Fe8Co2InSn (I4/mmm)

This crystal was modelled from Fe4CoGa (P4/mmm) by replacing 50% of the Ga by Sn in an ordered pattern, then replacing Ga by In.

We optimised the atoms and lattice with plane-wave r2SCAN in our DFT code, keeping the symmetry. For comparison we relaxed it with the hybrid HSE06 (our DFT code) and PBEsol (our DFT code).

Computing times, on virtual CPUs of a shared AMD EPYC server
Method | k-points | One run
r2SCAN (our DFT code) | 8×8×8 | 2.5 min on 2 CPUs
PBEsol (our DFT code) | 8×8×8 | 2.4 min on 1 CPU
TM (VASP) | 8×8×8 | not given
r2SCAN+rVV10 (our DFT code) | 8×8×8 | 85 s on 2 CPUs
HSEsol (our DFT code) | 8×8×8 | 2.1 min on 16 CPUs
HSE06 (our DFT code) | 8×8×8 | 2.2 min on 16 CPUs
One run is the wall time to compute the 12-atom cell from scratch, at fixed geometry with those k-points, plus any analysis of its bands, orbitals and charges, which differs between methods.

r2SCAN tends to overstate a metal's moments. HSE06 tends to make a metal's bands too wide and its moments too large, so a GGA is often nearer to measurement. Bulk Fe8Co2InSn was computed with parallel spins. At its relaxed geometry under PBEsol, the lower of two antiparallel starts ends within 15 meV per magnetic atom, so the true order is left open. That test may not hold for r2SCAN, which finds much larger moments.

{"space_group": "I4/mmm (No. 139)", "abc_angstrom": [4.288, 4.288, 17.179], "angles": [90, 90, 90], "sites": [["Fe", "8g", 0, 0.5, 0.0998], ["Fe", "4e", 0, 0, 0.3278], ["Fe", "4e", 0, 0, 0.1726], ["Co", "4d", 0, 0.5, 0.25], ["Sn", "2b", 0, 0, 0.5], ["In", "2a", 0, 0, 0]]}

At 0 K, r2SCAN finds no imaginary vibration at the zone centre. In r2SCAN it is unstable against its elements.

Formation energy (eV/atom): r2SCAN gives 0.082, HSE06 gives −0.024, PBEsol gives 0.105
Spin moment per atom (μB): r2SCAN gives 2.11, HSE06 gives 2.32, PBEsol gives 1.73
Volume per atom (Å³): r2SCAN gives 13.16, HSE06 gives 14.04, PBEsol gives 12.31
Bulk modulus (GPa): PBEsol gives 165

It has no band gap in r2SCAN, and the states at the Fermi level are mainly Fe d. It has none in HSEsol or HSE06 either. The machine-learned potential PET-OMat-S disagrees on the bulk modulus, giving 96 GPa.